Crystal record: Pd2AgS3 (P-3m1)

The starting structure is a calculated one from the Alexandria database (agm005824803).

We optimised the atoms and lattice with plane-wave HSE06 in our DFT code, keeping the symmetry. For comparison we relaxed it with r2SCAN (our DFT code), r2SCAN+SOC (our DFT code) and the machine-learned potential MACE-MPA-0.

Computing times, on virtual CPUs of a shared AMD EPYC server
Method | k-points | One run
HSE06 (our DFT code) | 4×4×5 | 34 s on 4 CPUs
r2SCAN (our DFT code) | 4×4×5 | 29 s on 1 CPU
r2SCAN+SOC (our DFT code) | 4×4×5 | 35 s on 2 CPUs
LMBJ (VASP) | 4×4×5 | not given
TPSSh (VASP) | 2×2×3 | not given
MACE-MPA-0 | n/a | under 1 s on 1 CPU
One run is the wall time to compute the 12-atom cell from scratch, at fixed geometry with those k-points, plus any analysis of its bands, orbitals and charges, which differs between methods. Semilocal runs correct the energies, forces and stresses of TPSSh (VASP) for a coarse k-mesh, and a single run's time leaves them out.

The formation energy's elemental references include the S8 molecule.

The crystal is trigonal (P-3m1). Its primitive cell in POSCAR format:
Pd2AgS3
1.0
6.9849 0 0
-3.4924 6.0491 0
0 0 5.3087
S Pd Ag
6 4 2
Direct
0.1722 0.8278 0.774
0.8278 0.1722 0.226
0.1722 0.3444 0.774
0.8278 0.6556 0.226
0.6556 0.8278 0.774
0.3444 0.1722 0.226
0 0 0
0.5 0 0
0 0.5 0
0.5 0.5 0
0.3333 0.6667 0.3897
0.6667 0.3333 0.6103

Property | HSE06 | r2SCAN | r2SCAN+SOC | MACE-MPA-0
Band gap (eV) | 0.69 | 0.17 | 0.16 | n/a
Formation energy (eV/atom) | −0.343 | −0.344 | −0.342 | −0.229
Volume per atom (Å³) | 18.69 | 18.42 | 18.42 | 19.10
Bulk modulus (GPa) | n/a | n/a | n/a | 54
Shear modulus (GPa) | n/a | n/a | n/a | 7
Debye temperature from elasticity (K) | n/a | n/a | n/a | 141

PBEsol in our DFT code disagrees on the Debye temperature from elasticity, giving 234 K.

At 0 K, HSE06 finds no imaginary vibration at the zone centre.